Trigonal Ir3Sn2Pb from first principles

This crystal was modelled from IrSn (P63/mmc) by replacing 33.3% of the Sn by Pb in an ordered pattern.

Method
We optimised the atoms and lattice with plane-wave r2SCAN, keeping the symmetry. For comparison we relaxed it with PBEsol and r2SCAN+SOC.

Computing times, on virtual CPUs of a shared AMD EPYC server
Method | k-points | One run
r2SCAN | 5×5×5 | 2.1 min on 1 CPU
PBEsol | 5×5×5 | 62 s on 1 CPU
r2SCAN+SOC | 5×5×5 | 2.8 min on 2 CPUs
One run is the wall time to compute the 12-atom cell from scratch, at fixed geometry with those k-points, plus any analysis of its bands, orbitals and charges, which differs between methods.

The density of states is a broadened average over interpolated bands, and can be 20% or more from the value at the Fermi level itself.

Properties
Property | r2SCAN | PBEsol | r2SCAN+SOC
Formation energy (eV/atom) | −0.099 | −0.040 | −0.069
Volume per atom (Å³) | 19.95 | 19.70 | 19.97
Bulk modulus (GPa) | n/a | 163 | n/a
Density of states within 0.4 eV of E_F (states/eV per atom) | 0.43 | 0.49 | 0.52
Shear modulus (GPa) | n/a | 57 | n/a
Debye temperature from elasticity (K) | n/a | 247 | n/a

It has no band gap in r2SCAN, and the states at the Fermi level are mainly Ir d and Sn p.

Stability
At 0 K, r2SCAN finds no imaginary vibration at the zone centre.

Structure
The crystal is trigonal (R32). Its primitive cell in POSCAR format:
Ir3Sn2Pb
1.0
-4.0352 0 -5.6591
2.0176 3.4946 -5.6591
2.0176 -3.4946 -5.6591
Sn Pb Ir
4 2 6
Direct
0.9167 0.25 0.5833
0.4167 0.0808 0.7525
0.7475 0.4192 0.0833
0.0859 0.75 0.4141
0.2501 0.5834 0.9168
0.5832 0.9166 0.2499
0.0017 0.0104 0.9935
0.3269 0.335 0.3437
0.6771 0.6602 0.6684
0.8316 0.8398 0.8229
0.1563 0.165 0.1731
0.5065 0.4896 0.4983